Cubic NaBaCdBi from first principles

This crystal was derived from NaBaHgBi (F-43m) by replacing Hg by Cd.

Method
VASP relaxed the cell in HSE06, with PBE PAW potentials (Na_pv, Cd, Ba_sv_GW, Bi_d), a 520 eV cutoff, Gaussian smearing of 0.02 eV, 25% exact exchange screened at 0.2 1/Å, and energies, forces and stresses corrected to twice the k-points along each axis by r2SCAN's change. That geometry also served for RPA@r2SCAN (VASP). A copy was also relaxed with r2SCAN (VASP).

Computing times, on virtual CPUs of a shared Intel Xeon server
Method | k-points | One run
HSE06 (VASP) | 4×4×4 | not given
r2SCAN (VASP) | 7×7×7 | not given
TASK (GPAW) | 7×7×7 | 85 s on 2 CPUs
LAK (VASP) | 7×7×7 | not given
B3LYP (VASP) | 3×3×3 | not given
RPA@r2SCAN (VASP) | n/a | not given
One run is the wall time to compute the 4-atom cell from scratch, at fixed geometry with those k-points, plus any analysis of its bands, orbitals and charges, which differs between methods. Semilocal runs correct the energies, forces and stresses of HSE06 (VASP) and B3LYP (VASP) for a coarse k-mesh, and a single run's time leaves them out. The RPA's time for a cell covers about twenty starts of its program, on the primitive cell and several k-meshes, which count as one run.

Spin-orbit coupling is left out of the properties listed below, though the crystal holds Bi. The RPA's numerical error is about 5 meV per atom in a crystal with a clear gap and 15 in one without, or at times three times that, so it doesn't resolve smaller differences.

Properties
Property | HSE06 | r2SCAN | RPA@r2SCAN
Band gap (eV) | 0.65 | 0.55 | n/a
Formation energy (eV/atom) | −0.556 | −0.597 | −0.590
Volume per atom (Å³) | 34.25 | 34.04 | n/a
Harmonic-mean electron mass (m_e) | n/a | 0.169 | n/a

In HSE06 the valence edge is mainly Bi p and Cd s. TASK in the program GPAW disagrees on the band gap, giving 0.90 eV.

Stability
At 0 K, PBEsol in the program GPAW finds no imaginary vibration at the zone centre, though the machine-learned potential MACE-MPA-0 finds a vibration that is very soft or unstable.

Structure
data_NaBaCdBi
_symmetry_space_group_name_H-M 'F-43m'
_symmetry_Int_Tables_number 216
_cell_length_a 8.183
_cell_length_b 8.183
_cell_length_c 8.183
_cell_angle_alpha 90
_cell_angle_beta 90
_cell_angle_gamma 90
loop_
_atom_site_label
_atom_site_fract_x
_atom_site_fract_y
_atom_site_fract_z
Na1 0 0 0
Ba1 0 0 0.5
Cd1 0.25 0.25 0.25
Bi1 0.25 0.25 0.75